Crystal record: Ta3VRh2 (Fmm2)

This crystal was derived from Ta2Co (I4/mcm) by replacing 25% of the Ta by V in an ordered pattern, then replacing Co by Rh.

The DFT code relaxed the cell in r2SCAN, with the DFT code's soft PAW datasets, plane waves to 500 eV, Gaussian smearing of 0.1 eV. A copy was also relaxed with the hybrid HSE06, PBEsol and the machine-learned potential PET-OMat-S.

Computing times, on virtual CPUs of a shared AMD EPYC server
Method | k-points | One run
r2SCAN | 9×9×9 | 89 s on 1 CPU
PBEsol | 9×9×9 | 56 s on 1 CPU
r2SCAN+rVV10 | 9×9×9 | 51 s on 1 CPU
HSE06 | 7×7×7 | 70 s on 4 CPUs
HISS | 7×7×7 | 87 s on 4 CPUs
PET-OMat-S | n/a | under 1 s on 1 CPU
One run is the wall time to compute the 6-atom cell from scratch, at fixed geometry with those k-points, plus any analysis of its bands, orbitals and charges, which differs between methods.

HSE06 tends to make a metal's bands too wide and its moments too large, so a GGA is often nearer to measurement. The density of states is a broadened average over interpolated bands, and can be 20% or more from the value at the Fermi level itself.

The crystal is orthorhombic (Fmm2). Its primitive cell in POSCAR format:
Ta3VRh2
1.0
0 -2.5755 -4.3412
0 -2.5755 4.3412
-4.3883 2.5755 0
Rh V Ta
2 1 3
Direct
0.7474 0.7474 0.9948
0.2474 0.2474 0.9948
0.1583 0.6583 0.8166
0.8502 0.3502 0.2004
0.6553 0.8415 0.4967
0.3415 0.1553 0.4967

At 0 K, PBEsol finds no imaginary vibration at the zone centre.

Formation energy (eV/atom): r2SCAN gives −0.238, HSE06 gives −0.330, PBEsol gives −0.211, PET-OMat-S gives −0.205
Volume per atom (Å³): r2SCAN gives 16.35, HSE06 gives 16.25, PBEsol gives 16.09, PET-OMat-S gives 16.65
Bulk modulus (GPa): PET-OMat-S gives 207
Density of states at E_F (states/eV per atom): r2SCAN gives 0.80, HSE06 gives 0.53, PBEsol gives 0.82
Highest phonon at Γ (cm⁻¹): PBEsol gives 336, PET-OMat-S gives 314

It has no band gap in r2SCAN, and the states at the Fermi level are mainly Ta d and V d. It has none in HSE06 or HISS either.